Relaxed structures: VPt3

Films of VPt3 with (0001) faces were cut to different thicknesses. Each has the bulk's composition, and bare surfaces. The in-plane lattice was held at the bulk's, and all atoms relaxed.

The (0001) surface of VPt3 (P63/mmc), 4.5 Å film, spin-polarized, relaxed in r2SCAN:
8
Lattice="5.5031 0 0 -2.7516 4.7658 0 0 0 15.2358" pbc="T T F"
Pt 0 1.615 6.442
Pt -1.353 3.958 6.442
Pt 1.353 3.958 6.442
V 2.752 1.589 6.752
V 0 3.177 8.484
Pt 1.399 0.808 8.793
Pt 4.104 0.808 8.793
Pt 2.752 3.151 8.793

The (0001) surface of VPt3 (P63/mmc), 4.5 Å film, spin-polarized, relaxed in PBEsol:
8
Lattice="5.4545 0 0 -2.7273 4.7238 0 0 0 15.2358" pbc="T T F"
Pt 0 1.604 6.447
Pt -1.338 3.922 6.447
Pt 1.338 3.922 6.447
V 2.727 1.575 6.793
V 0 3.149 8.443
Pt 1.389 0.802 8.789
Pt 4.065 0.802 8.789
Pt 2.727 3.12 8.789

The (0001) surface of VPt3 (P63/mmc), 6.7 Å film, spin-polarized, relaxed in r2SCAN:
12
Lattice="5.5031 0 0 -2.7516 4.7658 0 0 0 17.4716" pbc="T T F"
Pt 0 1.632 6.49
Pt -1.338 3.95 6.49
Pt 1.338 3.95 6.49
V 2.752 1.589 6.66
Pt 1.393 0.804 8.736
Pt 4.11 0.804 8.736
V 0 3.177 8.736
Pt 2.752 3.157 8.736
V 2.752 1.589 10.811
Pt 0 1.632 10.981
Pt -1.338 3.95 10.981
Pt 1.338 3.95 10.981

The (0001) surface of VPt3 (P63/mmc), 6.7 Å film, spin-polarized, relaxed in PBEsol:
12
Lattice="5.4545 0 0 -2.7273 4.7238 0 0 0 17.4716" pbc="T T F"
Pt 0 1.614 6.513
Pt -1.329 3.917 6.513
Pt 1.329 3.917 6.513
V 2.727 1.575 6.673
Pt 1.381 0.798 8.736
Pt 4.073 0.798 8.736
V 0 3.149 8.736
Pt 2.727 3.129 8.736
V 2.727 1.575 10.798
Pt 0 1.614 10.959
Pt -1.329 3.917 10.959
Pt 1.329 3.917 10.959

The (0001) surface of VPt3 (P63/mmc), 8.9 Å film, spin-polarized, relaxed in r2SCAN:
16
Lattice="5.5031 0 0 -2.7516 4.7658 0 0 0 19.7074" pbc="T T F"
Pt 0 1.634 6.501
Pt -1.337 3.949 6.501
Pt 1.337 3.949 6.501
V 2.752 1.589 6.605
V 0 3.177 8.66
Pt 1.401 0.809 8.759
Pt 4.103 0.809 8.759
Pt 2.752 3.149 8.759
Pt 0 1.617 10.949
Pt -1.351 3.957 10.949
Pt 1.351 3.957 10.949
V 2.752 1.589 11.048
V 0 3.177 13.102
Pt 1.415 0.817 13.207
Pt 4.088 0.817 13.207
Pt 2.752 3.132 13.207

The (0001) surface of VPt3 (P63/mmc), 8.9 Å film, spin-polarized, relaxed in PBEsol:
16
Lattice="5.4545 0 0 -2.7273 4.7238 0 0 0 19.7074" pbc="T T F"
Pt 0 1.615 6.519
Pt -1.329 3.916 6.519
Pt 1.329 3.916 6.519
V 2.727 1.575 6.641
V 0 3.149 8.664
Pt 1.387 0.801 8.759
Pt 4.068 0.801 8.759
Pt 2.727 3.122 8.759
Pt 0 1.601 10.949
Pt -1.34 3.923 10.949
Pt 1.34 3.923 10.949
V 2.727 1.575 11.043
V 0 3.149 13.066
Pt 1.399 0.807 13.189
Pt 4.056 0.807 13.189
Pt 2.727 3.109 13.189
